LaFeCo (Imma)

This crystal was derived from ScFeCo (Imma) by replacing Sc by La.

Method
We optimised the atoms and lattice with plane-wave r2SCAN in VASP, keeping the symmetry. We then ran GAM (VASP) on the result. For comparison we relaxed it with PBEsol (VASP).

Computing times, on virtual CPUs of a shared Intel Xeon server
Method | k-points | One run
r2SCAN (VASP) | 11×11×11 | not given
r2SCAN (GPAW) | 11×11×11 | 27 min on 8 CPUs
PBEsol (VASP) | 11×11×11 | not given
GAM (VASP) | 11×11×11 | not given
PBEsol+DMFT (w2dynamics) | 8×8×8 | not given
One run is the wall time to compute the 6-atom cell from scratch, at fixed geometry with those k-points, plus any analysis of its bands, orbitals and charges, which differs between methods. DMFT's k-points and times are for primitive cells, which can have fewer atoms, and one run covers its bands and all the iterations of its loop.

r2SCAN tends to overstate a metal's moments. GAM is a nonseparable gradient functional of the Minnesota family, made for molecules, including those with transition metals. The density of states is a broadened average over interpolated bands, and can be 20% or more from the value at the Fermi level itself. Bulk LaFeCo was computed with parallel spins. At its relaxed geometry under PBEsol, one antiparallel start ends about 80 meV per magnetic atom higher, and no other order was tried. That test may not hold for r2SCAN, which finds much larger moments.

Structure
The crystal is orthorhombic (Imma). Its primitive cell in extended XYZ format, in Å:
6
Lattice="-2.5406 2.8007 3.638 2.5406 -2.8007 3.638 2.5406 2.8007 -3.638" pbc="T T T"
La 0 1.4 4.543
La 2.541 1.4 -0.905
Fe 1.27 1.4 1.819
Fe -1.27 1.4 1.819
Co 0 0 0
Co 0 2.801 0

Properties
Formation energy (eV/atom): r2SCAN gives 0.114, PBEsol gives 0.008
Spin moment per atom (μB): r2SCAN gives 1.01, PBEsol gives 0.75, GAM gives 1.03
Volume per atom (Å³): r2SCAN gives 17.26, PBEsol gives 15.78
Density of states at E_F (states/eV per atom): r2SCAN gives 0.80, PBEsol gives 1.07, GAM gives 1.09

It has no band gap in r2SCAN, and the states at the Fermi level are mainly Fe d and Co d. The machine-learned potential SevenNet-l3i5 has no result, as it relaxes the crystal to another structure. Dynamical mean-field theory (PBEsol+DMFT in w2dynamics; U = 7.3 eV and J = 0.88 eV on Co d; U = 6.6 eV and J = 0.82 eV on Fe d; no 4f states) describes the paramagnet at 600 K. Such results depend on U and J. The paramagnet is a metal whose quasiparticles are damped, so its mass enhancement is rough. It has a mass enhancement of 3.8 and unscreened d moments of up to 2.0 μB.

Stability
In r2SCAN it is unstable against its elements.